Relaxed structures: TiCr2

In TiCr2, one Ti atom in 8 was replaced by La or Lu. All runs used one cell of 24 atoms, in which the atoms and the lattice relaxed.

TiCr2 (Fd-3m), relaxed in MS1 (VASP):
{"group": "Fd-3m", "origin": 2, "cell": {"a": 6.793}, "sites": [["Cr", "16c", 0, 0, 0], ["Ti", "8b", 0.125, 0.125, 0.625]]}

TiCr2 (Fd-3m), relaxed in r2SCAN+rVV10+SOC (our DFT code):
{"group": "Fd-3m", "origin": 2, "cell": {"a": 6.807}, "sites": [["Cr", "16c", 0, 0, 0], ["Ti", "8b", 0.125, 0.125, 0.625]]}

La substituting for Ti in TiCr2 (Fd-3m), 1 in 8, relaxed in r2SCAN (our DFT code):
{"group": "P-43m", "cell": {"a": 6.897}, "sites": [["Cr", "4e", 0.1227, 0.1227, 0.8773], ["Cr", "12i", 0.1166, 0.3691, 0.6309], ["La", "1b", 0.5, 0.5, 0.5], ["Ti", "3d", 0, 0, 0.5], ["Ti", "4e", 0.2464, 0.2464, 0.2464]]}

La substituting for Ti in TiCr2 (Fd-3m), 1 in 8, relaxed in PBEsol (our DFT code):
{"group": "P-43m", "cell": {"a": 6.849}, "sites": [["Cr", "4e", 0.1229, 0.1229, 0.8771], ["Cr", "12i", 0.1169, 0.3695, 0.6305], ["La", "1b", 0.5, 0.5, 0.5], ["Ti", "3d", 0, 0, 0.5], ["Ti", "4e", 0.2464, 0.2464, 0.2464]]}

La substituting for Ti in TiCr2 (Fd-3m), 1 in 8, relaxed in MS1 (VASP):
{"group": "P-43m", "cell": {"a": 6.862}, "sites": [["Cr", "4e", 0.1228, 0.1228, 0.8772], ["Cr", "12i", 0.1169, 0.3695, 0.6305], ["La", "1b", 0.5, 0.5, 0.5], ["Ti", "3d", 0, 0, 0.5], ["Ti", "4e", 0.2467, 0.2467, 0.2467]]}

La substituting for Ti in TiCr2 (Fd-3m), 1 in 8, relaxed in r2SCAN+rVV10+SOC (our DFT code):
{"group": "P-43m", "cell": {"a": 6.878}, "sites": [["Cr", "4e", 0.1228, 0.1228, 0.8772], ["Cr", "12i", 0.1168, 0.3692, 0.6308], ["La", "1b", 0.5, 0.5, 0.5], ["Ti", "3d", 0, 0, 0.5], ["Ti", "4e", 0.2466, 0.2466, 0.2466]]}

La substituting for Ti in TiCr2 (Fd-3m), 1 in 8, relaxed in HSE06 (our DFT code):
{"group": "P-43m", "cell": {"a": 6.852}, "sites": [["Cr", "4e", 0.1224, 0.1224, 0.8776], ["Cr", "12i", 0.1165, 0.3685, 0.6315], ["La", "1b", 0.5, 0.5, 0.5], ["Ti", "3d", 0, 0, 0.5], ["Ti", "4e", 0.2466, 0.2466, 0.2466]]}

Lu substituting for Ti in TiCr2 (Fd-3m), 1 in 8, relaxed in r2SCAN (our DFT code):
{"group": "P-43m", "cell": {"a": 6.871}, "sites": [["Cr", "4e", 0.1239, 0.1239, 0.8761], ["Cr", "12i", 0.1208, 0.3723, 0.6277], ["Lu", "1b", 0.5, 0.5, 0.5], ["Ti", "3d", 0, 0, 0.5], ["Ti", "4e", 0.2476, 0.2476, 0.2476]]}

Lu substituting for Ti in TiCr2 (Fd-3m), 1 in 8, relaxed in PBEsol (our DFT code):
{"group": "P-43m", "cell": {"a": 6.825}, "sites": [["Cr", "4e", 0.124, 0.124, 0.876], ["Cr", "12i", 0.1208, 0.3724, 0.6276], ["Lu", "1b", 0.5, 0.5, 0.5], ["Ti", "3d", 0, 0, 0.5], ["Ti", "4e", 0.2475, 0.2475, 0.2475]]}

Lu substituting for Ti in TiCr2 (Fd-3m), 1 in 8, relaxed in MS1 (VASP):
{"group": "P-43m", "cell": {"a": 6.841}, "sites": [["Cr", "4e", 0.1239, 0.1239, 0.8761], ["Cr", "12i", 0.1208, 0.3724, 0.6276], ["Lu", "1b", 0.5, 0.5, 0.5], ["Ti", "3d", 0, 0, 0.5], ["Ti", "4e", 0.2476, 0.2476, 0.2476]]}

Lu substituting for Ti in TiCr2 (Fd-3m), 1 in 8, relaxed in r2SCAN+rVV10+SOC (our DFT code):
{"group": "P-43m", "cell": {"a": 6.853}, "sites": [["Cr", "4e", 0.124, 0.124, 0.876], ["Cr", "12i", 0.1209, 0.3724, 0.6276], ["Lu", "1b", 0.5, 0.5, 0.5], ["Ti", "3d", 0, 0, 0.5], ["Ti", "4e", 0.2478, 0.2478, 0.2478]]}

Lu substituting for Ti in TiCr2 (Fd-3m), 1 in 8, relaxed in HSE06 (our DFT code):
{"group": "P-43m", "cell": {"a": 6.829}, "sites": [["Cr", "4e", 0.1237, 0.1237, 0.8763], ["Cr", "12i", 0.1205, 0.3721, 0.6279], ["Lu", "1b", 0.5, 0.5, 0.5], ["Ti", "3d", 0, 0, 0.5], ["Ti", "4e", 0.2475, 0.2475, 0.2475]]}
